Relaxed structures: Ca4TeSF4

A uniaxial stress strained Ca4TeSF4 along [010]. Positive strain is tensile. Indices refer to the conventional cell of the ordered crystal (Cmmm). On the tetragonal axes of the simpler crystal in which S and Te aren't told apart, [010] is of the type <001>. The atoms and the rest of the lattice relaxed, so that the only stress is the imposed one.

Ca4TeSF4 (Cmmm), relaxed in PBEsol (GPAW):
{"group": "Cmmm", "cell": {"a": 5.386, "b": 12.225, "c": 5.388}, "sites": [["Ca", "4i", 0, 0.3569, 0], ["Ca", "4j", 0, 0.1433, 0.5], ["F", "8m", 0.25, 0.25, 0.2492], ["S", "2a", 0, 0, 0], ["Te", "2c", 0, 0.5, 0.5]]}

Ca4TeSF4 (Cmmm), -1.2% uniaxial strain along [010], relaxed in r2SCAN (VASP):
{"group": "Cmmm", "cell": {"a": 5.446, "b": 12.175, "c": 5.448}, "sites": [["Ca", "4i", 0, 0.3566, 0], ["Ca", "4j", 0, 0.1435, 0.5], ["F", "8m", 0.25, 0.25, 0.2491], ["S", "2a", 0, 0, 0], ["Te", "2c", 0, 0.5, 0.5]]}

Ca4TeSF4 (Cmmm), -1.2% uniaxial strain along [010], relaxed in PBEsol (GPAW):
{"group": "Cmmm", "cell": {"a": 5.4, "b": 12.078, "c": 5.402}, "sites": [["Ca", "4i", 0, 0.3568, 0], ["Ca", "4j", 0, 0.1434, 0.5], ["F", "8m", 0.25, 0.25, 0.2492], ["S", "2a", 0, 0, 0], ["Te", "2c", 0, 0.5, 0.5]]}

Ca4TeSF4 (Cmmm), +1.2% uniaxial strain along [010], relaxed in r2SCAN (VASP):
{"group": "Cmmm", "cell": {"a": 5.419, "b": 12.471, "c": 5.42}, "sites": [["Ca", "4i", 0, 0.3568, 0], ["Ca", "4j", 0, 0.1434, 0.5], ["F", "8m", 0.25, 0.25, 0.2492], ["S", "2a", 0, 0, 0], ["Te", "2c", 0, 0.5, 0.5]]}

Ca4TeSF4 (Cmmm), +1.2% uniaxial strain along [010], relaxed in PBEsol (GPAW):
{"group": "Cmmm", "cell": {"a": 5.373, "b": 12.372, "c": 5.375}, "sites": [["Ca", "4i", 0, 0.3569, 0], ["Ca", "4j", 0, 0.1433, 0.5], ["F", "8m", 0.25, 0.25, 0.2493], ["S", "2a", 0, 0, 0], ["Te", "2c", 0, 0.5, 0.5]]}

Ca4TeSF4 (Cmmm), +2.4% uniaxial strain along [010], relaxed in r2SCAN (VASP):
{"group": "Cmmm", "cell": {"a": 5.406, "b": 12.619, "c": 5.408}, "sites": [["Ca", "4i", 0, 0.3568, 0], ["Ca", "4j", 0, 0.1434, 0.5], ["F", "8m", 0.25, 0.25, 0.2493], ["S", "2a", 0, 0, 0], ["Te", "2c", 0, 0.5, 0.5]]}

Ca4TeSF4 (Cmmm), +2.4% uniaxial strain along [010], relaxed in PBEsol (GPAW):
{"group": "Cmmm", "cell": {"a": 5.361, "b": 12.518, "c": 5.363}, "sites": [["Ca", "4i", 0, 0.3569, 0], ["Ca", "4j", 0, 0.1433, 0.5], ["F", "8m", 0.25, 0.25, 0.2493], ["S", "2a", 0, 0, 0], ["Te", "2c", 0, 0.5, 0.5]]}

Ca4TeSF4 (Cmmm), +2.4% uniaxial strain along [010], other dimensions held, relaxed in r2SCAN (VASP):
{"group": "Cmmm", "cell": {"a": 5.432, "b": 12.619, "c": 5.433}, "sites": [["Ca", "4i", 0, 0.3564, 0], ["Ca", "4j", 0, 0.1437, 0.5], ["F", "8m", 0.25, 0.25, 0.2493], ["S", "2a", 0, 0, 0], ["Te", "2c", 0, 0.5, 0.5]]}

Ca4TeSF4 (Cmmm), +2.4% uniaxial strain along [010], other dimensions held, relaxed in PBEsol (GPAW):
{"group": "Cmmm", "cell": {"a": 5.386, "b": 12.518, "c": 5.388}, "sites": [["Ca", "4i", 0, 0.3566, 0], ["Ca", "4j", 0, 0.1436, 0.5], ["F", "8m", 0.25, 0.25, 0.2493], ["S", "2a", 0, 0, 0], ["Te", "2c", 0, 0.5, 0.5]]}
